LaYPt4Ga4 (P4/nmm)

This crystal was modelled from LaPt2Ge2 (P4/nmm) by replacing Ge by Ga, then making a 2 + 2 superlattice of La and Y (001) planes.

r2SCAN: meta-GGA DFT (VASP), gave the structure
PBEsol: plane-wave DFT (VASP), relaxed for itself
SevenNet-0: machine-learned potential, relaxed for itself

Computing times, on virtual CPUs of a shared AMD EPYC server
Method | k-points | One run
r2SCAN (VASP) | 7×7×2 | 5.2 min on 16 CPUs
PBEsol (VASP) | 7×7×2 | 5.1 min on 12 CPUs
v2-sregTM (VASP) | 7×7×2 | 5.4 min on 12 CPUs
SevenNet-0 | n/a | under 1 s on 1 CPU
One run is the wall time to compute the 20-atom cell from scratch, at fixed geometry with those k-points, plus any analysis of its bands, orbitals and charges, which differs between methods.

The density of states is a broadened average over interpolated bands, and can be 20% or more from the value at the Fermi level itself.

The crystal is tetragonal (P4/nmm). Its primitive cell in extended XYZ format, in Å:
20
Lattice="4.1989 0 0 0 4.1989 0 0 0 21.3636" pbc="T T T"
Ga 0 0 5.341
Ga 0 0 16.023
Ga 2.099 2.099 5.341
Ga 2.099 2.099 16.023
Ga 2.099 0 9.182
Ga 2.099 0 20.028
Ga 0 2.099 1.5
Ga 0 2.099 12.018
Y 2.099 0 2.777
Y 0 2.099 7.904
La 2.099 0 13.366
La 0 2.099 18.679
Pt 0 0 0.097
Pt 0 0 10.584
Pt 2.099 2.099 0.097
Pt 2.099 2.099 10.584
Pt 2.099 0 6.758
Pt 2.099 0 17.501
Pt 0 2.099 3.923
Pt 0 2.099 14.544

Formation energy (eV/atom): r2SCAN gives −1.067, PBEsol gives −0.965, SevenNet-0 gives −0.978
Volume per atom (Å³): r2SCAN gives 18.83, PBEsol gives 18.46, SevenNet-0 gives 19.32
Bulk modulus (GPa): SevenNet-0 gives 107
Density of states within 0.4 eV of E_F (states/eV per atom): r2SCAN gives 0.53, PBEsol gives 0.56

It has no band gap in r2SCAN.

At 0 K, SevenNet-0 finds no imaginary vibration in a supercell of 80 atoms.